Relaxed structures: CuIn4

In CuIn4, every In atom was replaced by Al or Sn. Each began in the structure of CuIn4, and the atoms and the lattice relaxed within its symmetry.

CuAl4 (I4/mmm), relaxed in PBE (VASP):
{"group": "I4/mmm", "cell": {"a": 2.843, "c": 18.959}, "sites": [["Al", "4e", 0, 0, 0.0891], ["Al", "4e", 0, 0, 0.3027], ["Cu", "2b", 0, 0, 0.5]]}

CuSn4 (I4/mmm), held on the lattice of CuIn4, relaxed in PBE (VASP):
{"group": "I4/mmm", "cell": {"a": 3.304, "c": 21.62}, "sites": [["Cu", "2b", 0, 0, 0.5], ["Sn", "4e", 0, 0, 0.0778], ["Sn", "4e", 0, 0, 0.3048]]}
